Relaxed structures: CuZnPb2O6

In CuZnPb2O6, every Cu atom was replaced by Fe or Pd. Each began in the structure of CuZnPb2O6, and the atoms and the lattice relaxed within its symmetry.

CuZnPb2O6 (R3), unstable to distortion according to a learned potential, relaxed in PBE (VASP):
{"group": "R3", "cell": {"a": 5.498, "c": 14.54}, "sites": [["Cu", "3a", 0, 0, 0.7981], ["O", "9b", 0.0171, 0.3818, 0.0647], ["O", "9b", 0.0227, 0.7159, 0.8973], ["Pb", "3a", 0, 0, 0.0113], ["Pb", "3a", 0, 0, 0.5081], ["Zn", "3a", 0, 0, 0.2914]]}

PdZnPb2O6 (R3), held on the lattice of CuZnPb2O6, relaxed in PBE (VASP):
{"group": "R3", "cell": {"a": 5.498, "c": 14.549}, "sites": [["O", "9b", 0.0548, 0.7031, 0.7758], ["O", "9b", 0.0945, 0.3409, 0.2695], ["Pb", "3a", 0, 0, 0.4932], ["Pb", "3a", 0, 0, 0.971], ["Pd", "3a", 0, 0, 0.1952], ["Zn", "3a", 0, 0, 0.71]]}
